Computed properties of In3Ga3P3Sb2As (Cm)

This crystal was modelled from InGaPAs (Cm; itself made from GaP by substitution) by replacing 66.7% of the As by Sb in an ordered pattern.

PBEsol: plane-wave DFT (VASP), gave the structure
PET-OMAD-S: machine-learned potential, relaxed for itself

Computing times, on virtual CPUs of a shared server
Method | k-points | One run
PBEsol (VASP) | 7×5×3 | 3.9 min on 4 CPUs
PET-OMAD-S | n/a | under 1 s on 1 CPU
One run is the wall time to compute the 12-atom cell from scratch, at fixed geometry with those k-points, plus any analysis of its bands, orbitals and charges, which differs between methods.

The formation energy's elemental references include orthorhombic P.

Formation energy (eV/atom): PBEsol gives −0.153, PET-OMAD-S gives −0.165
Volume per atom (Å³): PBEsol gives 25.84, PET-OMAD-S gives 25.79
Bulk modulus (GPa): PET-OMAD-S gives 57

It has no band gap in PBEsol.

At 0 K, PET-OMAD-S finds no imaginary vibration in a supercell of 48 atoms. Its PBEsol energy of mixing from InGaPAs and InGaPSb in the P1 structure is −7 meV/atom.

{"space_group": "Cm (No. 8)", "abc_angstrom": [21.639, 4.156, 6.895], "angles": [90, 90, 90], "sites": [["P", "2a", 0.1094, 0, 0.3875], ["P", "2a", 0.2217, 0, 0.8535], ["P", "2a", 0.447, 0, 0.3922], ["Ga", "2a", 0.5556, 0, 0.4765], ["Ga", "2a", 0.2134, 0, 0.5113], ["Ga", "2a", 0.8971, 0, 0.504], ["Sb", "2a", 0.5556, 0, 0.8579], ["Sb", "2a", 0.7774, 0, 0.3828], ["As", "2a", 0.8888, 0, 0.8616], ["In", "2a", 0.1189, 0, 0.0202], ["In", "2a", 0.775, 0, 0.9749], ["In", "2a", 0.4399, 0, 0.0215]]}